Relaxed structures: Mg2Zn6SeSTe6

In Mg2Zn6SeSTe6, a fraction x of the Mg atoms was replaced by Hg. Every composition used one cell of 16 atoms with 2 of these sites, and the atoms and the lattice relaxed.

Mg2Zn6SeSTe6 (Cm), relaxed in N12 (VASP):
{"group": "Cm", "cell": {"a": 27.802, "b": 4.257, "c": 7.371, "beta": 95.04}, "sites": [["Mg", "2a", 0.3033, 0.5, 0.9459], ["Mg", "2a", 0.3038, 0, 0.4234], ["S", "2a", 0.2792, 0, 0.0922], ["Se", "2a", 0.2799, 0.5, 0.5945], ["Te", "2a", 0.0317, 0.5, 0.844], ["Te", "2a", 0.033, 0, 0.3443], ["Te", "2a", 0.1596, 0, 0.7215], ["Te", "2a", 0.1605, 0.5, 0.2177], ["Te", "2a", 0.404, 0.5, 0.9699], ["Te", "2a", 0.4047, 0, 0.467], ["Zn", "2a", 0.0646, 0, 0.6895], ["Zn", "2a", 0.0651, 0.5, 0.187], ["Zn", "2a", 0.1916, 0.5, 0.5633], ["Zn", "2a", 0.1946, 0, 0.0645], ["Zn", "2a", 0.4365, 0, 0.8125], ["Zn", "2a", 0.4379, 0.5, 0.3128]]}

MgHgZn6SeSTe6 (Cm), relaxed in PBEsol (VASP):
{"group": "Cm", "cell": {"a": 27.898, "b": 4.273, "c": 7.38, "beta": 95.02}, "sites": [["Hg", "2a", 0.309, 0, 0.4312], ["Mg", "2a", 0.302, 0.5, 0.9488], ["S", "2a", 0.2774, 0, 0.0869], ["Se", "2a", 0.2765, 0.5, 0.6007], ["Te", "2a", 0.0314, 0.5, 0.8439], ["Te", "2a", 0.034, 0, 0.3424], ["Te", "2a", 0.1581, 0, 0.7212], ["Te", "2a", 0.1601, 0.5, 0.2162], ["Te", "2a", 0.4035, 0.5, 0.968], ["Te", "2a", 0.4091, 0, 0.4669], ["Zn", "2a", 0.0638, 0, 0.6894], ["Zn", "2a", 0.0658, 0.5, 0.1855], ["Zn", "2a", 0.1891, 0.5, 0.5622], ["Zn", "2a", 0.1937, 0, 0.0639], ["Zn", "2a", 0.4369, 0, 0.8163], ["Zn", "2a", 0.4397, 0.5, 0.3065]]}

MgHgZn6SeSTe6 (Cm), relaxed in r2SCAN (VASP):
{"group": "Cm", "cell": {"a": 28.077, "b": 4.299, "c": 7.431, "beta": 95.0}, "sites": [["Hg", "2a", 0.3091, 0, 0.4325], ["Mg", "2a", 0.302, 0.5, 0.9487], ["S", "2a", 0.2775, 0, 0.0846], ["Se", "2a", 0.2763, 0.5, 0.603], ["Te", "2a", 0.0314, 0.5, 0.8441], ["Te", "2a", 0.034, 0, 0.3417], ["Te", "2a", 0.158, 0, 0.7201], ["Te", "2a", 0.1604, 0.5, 0.2156], ["Te", "2a", 0.4031, 0.5, 0.9691], ["Te", "2a", 0.4092, 0, 0.4682], ["Zn", "2a", 0.0636, 0, 0.6884], ["Zn", "2a", 0.066, 0.5, 0.1853], ["Zn", "2a", 0.1891, 0.5, 0.5614], ["Zn", "2a", 0.1938, 0, 0.0622], ["Zn", "2a", 0.4368, 0, 0.8183], ["Zn", "2a", 0.4396, 0.5, 0.3068]]}

MgHgZn6SeSTe6 (Cm), relaxed in N12 (VASP):
{"group": "Cm", "cell": {"a": 27.965, "b": 4.278, "c": 7.399, "beta": 95.07}, "sites": [["Hg", "2a", 0.3093, 0, 0.4355], ["Mg", "2a", 0.3017, 0.5, 0.9504], ["S", "2a", 0.2779, 0, 0.0851], ["Se", "2a", 0.2761, 0.5, 0.6041], ["Te", "2a", 0.0312, 0.5, 0.8439], ["Te", "2a", 0.0341, 0, 0.3416], ["Te", "2a", 0.1578, 0, 0.7218], ["Te", "2a", 0.1605, 0.5, 0.2159], ["Te", "2a", 0.4029, 0.5, 0.9665], ["Te", "2a", 0.4094, 0, 0.4656], ["Zn", "2a", 0.0634, 0, 0.6889], ["Zn", "2a", 0.066, 0.5, 0.1849], ["Zn", "2a", 0.1887, 0.5, 0.5624], ["Zn", "2a", 0.1945, 0, 0.0639], ["Zn", "2a", 0.4367, 0, 0.8157], ["Zn", "2a", 0.4398, 0.5, 0.3038]]}

Hg2Zn6SeSTe6 (Cm), relaxed in PBEsol (VASP):
{"group": "Cm", "cell": {"a": 27.954, "b": 4.288, "c": 7.42, "beta": 95.02}, "sites": [["Hg", "2a", 0.3062, 0.5, 0.9439], ["Hg", "2a", 0.3072, 0, 0.4268], ["S", "2a", 0.2754, 0, 0.0908], ["Se", "2a", 0.2754, 0.5, 0.5927], ["Te", "2a", 0.032, 0.5, 0.8443], ["Te", "2a", 0.0339, 0, 0.3443], ["Te", "2a", 0.1583, 0, 0.722], ["Te", "2a", 0.1594, 0.5, 0.2171], ["Te", "2a", 0.4068, 0.5, 0.971], ["Te", "2a", 0.4078, 0, 0.4677], ["Zn", "2a", 0.0643, 0, 0.6898], ["Zn", "2a", 0.0652, 0.5, 0.1866], ["Zn", "2a", 0.1882, 0.5, 0.5623], ["Zn", "2a", 0.1924, 0, 0.0645], ["Zn", "2a", 0.4377, 0, 0.813], ["Zn", "2a", 0.4398, 0.5, 0.3132]]}

Hg2Zn6SeSTe6 (Cm), relaxed in r2SCAN (VASP):
{"group": "Cm", "cell": {"a": 28.175, "b": 4.319, "c": 7.474, "beta": 95.03}, "sites": [["Hg", "2a", 0.3063, 0.5, 0.9442], ["Hg", "2a", 0.3074, 0, 0.4277], ["S", "2a", 0.275, 0, 0.0911], ["Se", "2a", 0.2751, 0.5, 0.5928], ["Te", "2a", 0.0321, 0.5, 0.8444], ["Te", "2a", 0.0338, 0, 0.3445], ["Te", "2a", 0.1583, 0, 0.7216], ["Te", "2a", 0.1592, 0.5, 0.2169], ["Te", "2a", 0.4069, 0.5, 0.9707], ["Te", "2a", 0.4079, 0, 0.4675], ["Zn", "2a", 0.0645, 0, 0.6901], ["Zn", "2a", 0.0652, 0.5, 0.1868], ["Zn", "2a", 0.1883, 0.5, 0.5618], ["Zn", "2a", 0.1923, 0, 0.0642], ["Zn", "2a", 0.4378, 0, 0.8127], ["Zn", "2a", 0.4398, 0.5, 0.313]]}

Hg2Zn6SeSTe6 (Cm), relaxed in N12 (VASP):
{"group": "Cm", "cell": {"a": 28.066, "b": 4.303, "c": 7.448, "beta": 95.05}, "sites": [["Hg", "2a", 0.3065, 0.5, 0.9451], ["Hg", "2a", 0.3073, 0, 0.4281], ["S", "2a", 0.2749, 0, 0.0915], ["Se", "2a", 0.2752, 0.5, 0.5936], ["Te", "2a", 0.032, 0.5, 0.844], ["Te", "2a", 0.0339, 0, 0.3437], ["Te", "2a", 0.1581, 0, 0.7216], ["Te", "2a", 0.1593, 0.5, 0.2172], ["Te", "2a", 0.4071, 0.5, 0.9708], ["Te", "2a", 0.408, 0, 0.4672], ["Zn", "2a", 0.0642, 0, 0.6891], ["Zn", "2a", 0.0654, 0.5, 0.1863], ["Zn", "2a", 0.1883, 0.5, 0.5624], ["Zn", "2a", 0.1921, 0, 0.0641], ["Zn", "2a", 0.4377, 0, 0.8124], ["Zn", "2a", 0.44, 0.5, 0.313]]}
